Computed properties of Sc2OSeTe (Cm)

Sc2OSeTe was modelled from Bi2OSeTe (R3m; itself made from Sb2SeTe2 by substitution) by replacing Bi by Sc, then rearranging the Se and Te atoms into a pattern of space group Cm.

How was it computed?
Structure relaxed by PBEsol in the program VASP. Also run on that structure: LAK (VASP). Relaxed separately: the machine-learned potential MACE-MPA-0.

Computing times, on virtual CPUs of a shared server
Method | k-points | One run
PBEsol (VASP) | 6×6×4 | 2.8 min on 8 CPUs
LAK (VASP) | 6×6×4 | 6 min on 16 CPUs
MACE-MPA-0 | n/a | under 1 s on 1 CPU
One run is the wall time to compute the 15-atom cell from scratch, at fixed geometry with those k-points, plus any analysis of its bands, orbitals and charges, which differs between methods.

An atom moved by 1.0 Å as the cell relaxed, so its bonds may not be those that it was built with. The cell's proportions changed by 28% as it relaxed. The density of states is a broadened average over interpolated bands, and can be 20% or more from the value at the Fermi level itself.

What does the calculation predict?
Property | Method and value
Formation energy (eV/atom) | PBEsol gives −2.022, MACE-MPA-0 gives −2.014
Volume per atom (Å³) | PBEsol gives 19.76, MACE-MPA-0 gives 20.45
Bulk modulus (GPa) | MACE-MPA-0 gives 68
Density of states within 0.4 eV of E_F (states/eV per atom) | PBEsol gives 0.15, LAK gives 0.09

It has no band gap in PBEsol, and the states at the Fermi level are mainly Sc d and Te p.

What is known of its stability?
At 0 K, MACE-MPA-0 finds no imaginary vibration in a supercell of 60 atoms.

Where are the atoms?
data_Sc2OSeTe
_symmetry_space_group_name_H-M 'Cm'
_symmetry_Int_Tables_number 8
_cell_length_a 6.322
_cell_length_b 10.97
_cell_length_c 8.81
_cell_angle_alpha 90
_cell_angle_beta 104.04
_cell_angle_gamma 90
loop_
_atom_site_label
_atom_site_fract_x
_atom_site_fract_y
_atom_site_fract_z
O1 0.3675 0.3321 0.1957
O2 0.3557 0 0.1933
Se1 0.1463 0 0.5228
Te1 0.1317 0.3363 0.5028
Te2 0.6135 0 0.921
Se2 0.1042 0.1682 0.9108
Sc1 0.3631 0.1689 0.7125
Sc2 0.8909 0 0.713
Sc3 0.0269 0 0.1819
Sc4 0.0168 0.3315 0.1622